Relaxed structures: MgCd2Se2Te

In MgCd2Se2Te, every Mg atom was replaced by Be or Zn. Each began in the structure of MgCd2Se2Te, and the atoms and the lattice relaxed within its symmetry.

MgCd2Se2Te (P3m1), relaxed in PBE (VASP):
{"group": "P3m1", "cell": {"a": 4.454, "c": 10.877}, "sites": [["Cd", "1b", "1/3", "2/3", 0.669], ["Cd", "1c", "2/3", "1/3", 0.3432], ["Mg", "1a", 0, 0, 0.9861], ["Se", "1a", 0, 0, 0.7482], ["Se", "1b", "1/3", "2/3", 0.4226], ["Te", "1c", "2/3", "1/3", 0.0809]]}
